Relaxed structures: GeH3Cl

Hydrostatic pressure was applied to GeH3Cl. The atoms and the lattice relaxed at each pressure.

GeH3Cl (Cmc21), relaxed in LDA (GPAW):
{"group": "Cmc2_1", "cell": {"a": 6.664, "b": 5.184, "c": 7.75}, "sites": [["Cl", "4a", 0, 0.1706, 0.7191], ["Ge", "4a", 0, 0.4601, 0.9362], ["H", "4a", 0, 0.2858, 0.3336], ["H", "8b", 0.1957, 0.387, 0.0294]]}

GeH3Cl (Cmc21), relaxed in r2SCAN+D3(BJ)-ATM (our DFT code):
{"group": "Cmc2_1", "cell": {"a": 7.018, "b": 5.517, "c": 8.273}, "sites": [["Cl", "4a", 0, 0.1744, 0.2694], ["Ge", "4a", 0, 0.4414, 0.0702], ["H", "4a", 0, 0.3164, 0.6558], ["H", "8b", 0.181, 0.3842, 0.9785]]}

GeH3Cl (Cmc21), at 1 GPa, relaxed in rVV10 (our DFT code):
{"group": "Cmc2_1", "cell": {"a": 6.733, "b": 5.314, "c": 8.043}, "sites": [["Cl", "4a", 0, 0.1602, 0.2749], ["Ge", "4a", 0, 0.4484, 0.0669], ["H", "4a", 0, 0.3031, 0.6625], ["H", "8b", 0.1915, 0.3844, 0.974]]}

GeH3Cl (Cmc21), at 1 GPa, relaxed in r2SCAN+D3(BJ) (our DFT code):
{"group": "Cmc2_1", "cell": {"a": 6.749, "b": 5.333, "c": 8.048}, "sites": [["Cl", "4a", 0, 0.1634, 0.7278], ["Ge", "4a", 0, 0.443, 0.9312], ["H", "4a", 0, 0.3099, 0.3398], ["H", "8b", 0.1881, 0.3831, 0.0245]]}

GeH3Cl (Cmc21), at 1 GPa, relaxed in r2SCAN+D3(BJ)-ATM (our DFT code):
{"group": "Cmc2_1", "cell": {"a": 6.778, "b": 5.342, "c": 8.052}, "sites": [["Cl", "4a", 0, 0.1633, 0.7277], ["Ge", "4a", 0, 0.4422, 0.9311], ["H", "4a", 0, 0.311, 0.34], ["H", "8b", 0.1873, 0.3825, 0.0245]]}

GeH3Cl (Cmc21), at 2 GPa, relaxed in rVV10 (our DFT code):
{"group": "Cmc2_1", "cell": {"a": 6.607, "b": 5.229, "c": 7.926}, "sites": [["Cl", "4a", 0, 0.1554, 0.2763], ["Ge", "4a", 0, 0.4499, 0.0659], ["H", "4a", 0, 0.3, 0.6651], ["H", "8b", 0.1951, 0.384, 0.9725]]}

GeH3Cl (Cmc21), at 2 GPa, relaxed in r2SCAN+D3(BJ)-ATM (our DFT code):
{"group": "Cmc2_1", "cell": {"a": 6.625, "b": 5.244, "c": 7.921}, "sites": [["Cl", "4a", 0, 0.1584, 0.2738], ["Ge", "4a", 0, 0.4446, 0.068], ["H", "4a", 0, 0.3064, 0.6628], ["H", "8b", 0.1916, 0.3829, 0.9738]]}

GeH3Cl (Cmc21), at 4 GPa, relaxed in rVV10 (our DFT code):
{"group": "Cmc2_1", "cell": {"a": 6.443, "b": 5.108, "c": 7.753}, "sites": [["Cl", "4a", 0, 0.1488, 0.7215], ["Ge", "4a", 0, 0.4521, 0.9357], ["H", "4a", 0, 0.296, 0.3312], ["H", "8b", 0.1998, 0.3828, 0.0297]]}

GeH3Cl (Cmc21), at 4 GPa, relaxed in LDA (GPAW):
{"group": "Cmc2_1", "cell": {"a": 6.316, "b": 4.934, "c": 7.417}, "sites": [["Cl", "4a", 0, 0.1558, 0.2847], ["Ge", "4a", 0, 0.4668, 0.0591], ["H", "4a", 0, 0.2777, 0.6763], ["H", "8b", 0.2065, 0.384, 0.9661]]}

GeH3Cl (Cmc21), at 4 GPa, relaxed in r2SCAN+D3(BJ)-ATM (our DFT code):
{"group": "Cmc2_1", "cell": {"a": 6.438, "b": 5.108, "c": 7.731}, "sites": [["Cl", "4a", 0, 0.1518, 0.7236], ["Ge", "4a", 0, 0.4476, 0.9336], ["H", "4a", 0, 0.3007, 0.3333], ["H", "8b", 0.1969, 0.3824, 0.0286]]}
